Relaxed structures: Pd3Cu7

A uniaxial stress strained Pd3Cu7 along [001]. Positive strain is tensile. Indices refer to the conventional cell of the ordered crystal (C2/m). On the cubic axes of the simpler crystal in which Cu and Pd aren't told apart, [001] is of the type <110>. The atoms and the rest of the lattice relaxed, so that the only stress is the imposed one.

Pd3Cu7 (C2/m), relaxed in PBEsol:
{"group": "C2/m", "cell": {"a": 13.219, "b": 3.719, "c": 5.173, "beta": 103.25}, "sites": [["Cu", "2c", 0, 0, 0.5], ["Cu", "4i", 0.0982, 0.5, 0.3045], ["Cu", "4i", 0.0999, 0.5, 0.8057], ["Cu", "4i", 0.1997, 0, 0.101], ["Pd", "2a", 0, 0, 0], ["Pd", "4i", 0.1971, 0, 0.6077]]}

Pd3Cu7 (C2/m), relaxed in r2SCAN+D3(BJ):
{"group": "C2/m", "cell": {"a": 13.199, "b": 3.712, "c": 5.164, "beta": 103.42}, "sites": [["Cu", "2c", 0, 0, 0.5], ["Cu", "4i", 0.098, 0.5, 0.305], ["Cu", "4i", 0.0999, 0.5, 0.8062], ["Cu", "4i", 0.1997, 0, 0.1011], ["Pd", "2a", 0, 0, 0], ["Pd", "4i", 0.197, 0, 0.6085]]}

Pd3Cu7 (C2/m), relaxed in HSE06:
{"group": "C2/m", "cell": {"a": 13.429, "b": 3.795, "c": 5.243, "beta": 104.15}, "sites": [["Cu", "2c", 0, 0, 0.5], ["Cu", "4i", 0.0988, 0.5, 0.3055], ["Cu", "4i", 0.1, 0.5, 0.8065], ["Cu", "4i", 0.1995, 0, 0.1026], ["Pd", "2a", 0, 0, 0], ["Pd", "4i", 0.1971, 0, 0.609]]}

Pd3Cu7 (C2/m), relaxed in HISS:
{"group": "C2/m", "cell": {"a": 13.429, "b": 3.799, "c": 5.24, "beta": 104.36}, "sites": [["Cu", "2c", 0, 0, 0.5], ["Cu", "4i", 0.0988, 0.5, 0.3059], ["Cu", "4i", 0.1001, 0.5, 0.8069], ["Cu", "4i", 0.1995, 0, 0.1029], ["Pd", "2a", 0, 0, 0], ["Pd", "4i", 0.1971, 0, 0.6095]]}

Pd3Cu7 (C2/m), -2.4% uniaxial strain along [001], relaxed in r2SCAN:
{"group": "C2/m", "cell": {"a": 13.287, "b": 3.807, "c": 5.074, "beta": 103.78}, "sites": [["Cu", "2c", 0, 0, 0.5], ["Cu", "4i", 0.0978, 0.5, 0.3056], ["Cu", "4i", 0.1002, 0.5, 0.8071], ["Cu", "4i", 0.1999, 0, 0.1028], ["Pd", "2a", 0, 0, 0], ["Pd", "4i", 0.1971, 0, 0.6081]]}

Pd3Cu7 (C2/m), -2.4% uniaxial strain along [001], relaxed in PBEsol:
{"group": "C2/m", "cell": {"a": 13.214, "b": 3.783, "c": 5.049, "beta": 103.53}, "sites": [["Cu", "2c", 0, 0, 0.5], ["Cu", "4i", 0.0979, 0.5, 0.305], ["Cu", "4i", 0.1002, 0.5, 0.8066], ["Cu", "4i", 0.1999, 0, 0.1024], ["Pd", "2a", 0, 0, 0], ["Pd", "4i", 0.1972, 0, 0.6072]]}

Pd3Cu7 (C2/m), -2.4% uniaxial strain along [001], relaxed in HSE06:
{"group": "C2/m", "cell": {"a": 13.428, "b": 3.86, "c": 5.119, "beta": 104.73}, "sites": [["Cu", "2c", 0, 0, 0.5], ["Cu", "4i", 0.0985, 0.5, 0.3062], ["Cu", "4i", 0.1004, 0.5, 0.8074], ["Cu", "4i", 0.1996, 0, 0.104], ["Pd", "2a", 0, 0, 0], ["Pd", "4i", 0.1973, 0, 0.6088]]}

Pd3Cu7 (C2/m), -1.2% uniaxial strain along [001], relaxed in r2SCAN:
{"group": "C2/m", "cell": {"a": 13.287, "b": 3.775, "c": 5.136, "beta": 103.62}, "sites": [["Cu", "2c", 0, 0, 0.5], ["Cu", "4i", 0.0979, 0.5, 0.3053], ["Cu", "4i", 0.1001, 0.5, 0.8066], ["Cu", "4i", 0.1998, 0, 0.1021], ["Pd", "2a", 0, 0, 0], ["Pd", "4i", 0.197, 0, 0.6083]]}

Pd3Cu7 (C2/m), -1.2% uniaxial strain along [001], relaxed in PBEsol:
{"group": "C2/m", "cell": {"a": 13.213, "b": 3.751, "c": 5.111, "beta": 103.33}, "sites": [["Cu", "2c", 0, 0, 0.5], ["Cu", "4i", 0.0981, 0.5, 0.3048], ["Cu", "4i", 0.1001, 0.5, 0.8061], ["Cu", "4i", 0.1998, 0, 0.1018], ["Pd", "2a", 0, 0, 0], ["Pd", "4i", 0.1971, 0, 0.6075]]}

Pd3Cu7 (C2/m), -1.2% uniaxial strain along [001], relaxed in HSE06:
{"group": "C2/m", "cell": {"a": 13.427, "b": 3.825, "c": 5.181, "beta": 104.28}, "sites": [["Cu", "2c", 0, 0, 0.5], ["Cu", "4i", 0.0987, 0.5, 0.3058], ["Cu", "4i", 0.1001, 0.5, 0.8069], ["Cu", "4i", 0.1996, 0, 0.1034], ["Pd", "2a", 0, 0, 0], ["Pd", "4i", 0.1972, 0, 0.6089]]}

Pd3Cu7 (C2/m), +1.2% uniaxial strain along [001], relaxed in r2SCAN:
{"group": "C2/m", "cell": {"a": 13.314, "b": 3.705, "c": 5.261, "beta": 103.38}, "sites": [["Cu", "2c", 0, 0, 0.5], ["Cu", "4i", 0.0983, 0.5, 0.3046], ["Cu", "4i", 0.0997, 0.5, 0.8056], ["Cu", "4i", 0.1995, 0, 0.1002], ["Pd", "2a", 0, 0, 0], ["Pd", "4i", 0.1969, 0, 0.6088]]}

Pd3Cu7 (C2/m), +1.2% uniaxial strain along [001], relaxed in PBEsol:
{"group": "C2/m", "cell": {"a": 13.235, "b": 3.685, "c": 5.235, "beta": 103.24}, "sites": [["Cu", "2c", 0, 0, 0.5], ["Cu", "4i", 0.0984, 0.5, 0.3042], ["Cu", "4i", 0.0997, 0.5, 0.8052], ["Cu", "4i", 0.1996, 0, 0.1], ["Pd", "2a", 0, 0, 0], ["Pd", "4i", 0.1971, 0, 0.608]]}

Pd3Cu7 (C2/m), +1.2% uniaxial strain along [001], relaxed in HSE06:
{"group": "C2/m", "cell": {"a": 13.438, "b": 3.766, "c": 5.306, "beta": 104.13}, "sites": [["Cu", "2c", 0, 0, 0.5], ["Cu", "4i", 0.0989, 0.5, 0.3052], ["Cu", "4i", 0.0999, 0.5, 0.806], ["Cu", "4i", 0.1995, 0, 0.1017], ["Pd", "2a", 0, 0, 0], ["Pd", "4i", 0.1971, 0, 0.6092]]}

Pd3Cu7 (C2/m), +2.4% uniaxial strain along [001], relaxed in r2SCAN:
{"group": "C2/m", "cell": {"a": 13.334, "b": 3.669, "c": 5.323, "beta": 103.36}, "sites": [["Cu", "2c", 0, 0, 0.5], ["Cu", "4i", 0.0985, 0.5, 0.3043], ["Cu", "4i", 0.0996, 0.5, 0.8051], ["Cu", "4i", 0.1994, 0, 0.0991], ["Pd", "2a", 0, 0, 0], ["Pd", "4i", 0.1969, 0, 0.6091]]}

Pd3Cu7 (C2/m), +2.4% uniaxial strain along [001], relaxed in PBEsol:
{"group": "C2/m", "cell": {"a": 13.261, "b": 3.648, "c": 5.297, "beta": 103.23}, "sites": [["Cu", "2c", 0, 0, 0.5], ["Cu", "4i", 0.0986, 0.5, 0.3039], ["Cu", "4i", 0.0996, 0.5, 0.8048], ["Cu", "4i", 0.1995, 0, 0.099], ["Pd", "2a", 0, 0, 0], ["Pd", "4i", 0.1971, 0, 0.6083]]}

Pd3Cu7 (C2/m), +2.4% uniaxial strain along [001], relaxed in r2SCAN+D3(BJ):
{"group": "C2/m", "cell": {"a": 13.238, "b": 3.64, "c": 5.288, "beta": 103.34}, "sites": [["Cu", "2c", 0, 0, 0.5], ["Cu", "4i", 0.0984, 0.5, 0.3043], ["Cu", "4i", 0.0996, 0.5, 0.8052], ["Cu", "4i", 0.1994, 0, 0.0989], ["Pd", "2a", 0, 0, 0], ["Pd", "4i", 0.1969, 0, 0.6091]]}

Pd3Cu7 (C2/m), +2.4% uniaxial strain along [001], relaxed in HSE06:
{"group": "C2/m", "cell": {"a": 13.456, "b": 3.731, "c": 5.369, "beta": 104.1}, "sites": [["Cu", "2c", 0, 0, 0.5], ["Cu", "4i", 0.0991, 0.5, 0.3049], ["Cu", "4i", 0.0997, 0.5, 0.8056], ["Cu", "4i", 0.1994, 0, 0.1007], ["Pd", "2a", 0, 0, 0], ["Pd", "4i", 0.1971, 0, 0.6094]]}

Pd3Cu7 (C2/m), +2.4% uniaxial strain along [001], relaxed in HISS:
{"group": "C2/m", "cell": {"a": 13.461, "b": 3.733, "c": 5.366, "beta": 104.27}, "sites": [["Cu", "2c", 0, 0, 0.5], ["Cu", "4i", 0.0991, 0.5, 0.3052], ["Cu", "4i", 0.0998, 0.5, 0.806], ["Cu", "4i", 0.1993, 0, 0.101], ["Pd", "2a", 0, 0, 0], ["Pd", "4i", 0.197, 0, 0.6098]]}

Pd3Cu7 (C2/m), +2.4% uniaxial strain along [001], other dimensions held, relaxed in r2SCAN:
{"group": "C2/m", "cell": {"a": 13.312, "b": 3.741, "c": 5.323, "beta": 103.76}, "sites": [["Cu", "2c", 0, 0, 0.5], ["Cu", "4i", 0.0982, 0.5, 0.3049], ["Cu", "4i", 0.0999, 0.5, 0.8058], ["Cu", "4i", 0.1998, 0, 0.0999], ["Pd", "2a", 0, 0, 0], ["Pd", "4i", 0.1971, 0, 0.6091]]}

Pd3Cu7 (C2/m), +2.4% uniaxial strain along [001], other dimensions held, relaxed in PBEsol:
{"group": "C2/m", "cell": {"a": 13.235, "b": 3.719, "c": 5.297, "beta": 103.56}, "sites": [["Cu", "2c", 0, 0, 0.5], ["Cu", "4i", 0.0983, 0.5, 0.3044], ["Cu", "4i", 0.0999, 0.5, 0.8054], ["Cu", "4i", 0.1999, 0, 0.0999], ["Pd", "2a", 0, 0, 0], ["Pd", "4i", 0.1973, 0, 0.6083]]}

Pd3Cu7 (C2/m), +2.4% uniaxial strain along [001], other dimensions held, relaxed in HSE06:
{"group": "C2/m", "cell": {"a": 13.447, "b": 3.795, "c": 5.369, "beta": 104.46}, "sites": [["Cu", "2c", 0, 0, 0.5], ["Cu", "4i", 0.0989, 0.5, 0.3054], ["Cu", "4i", 0.0999, 0.5, 0.8062], ["Cu", "4i", 0.1997, 0, 0.1016], ["Pd", "2a", 0, 0, 0], ["Pd", "4i", 0.1973, 0, 0.6095]]}
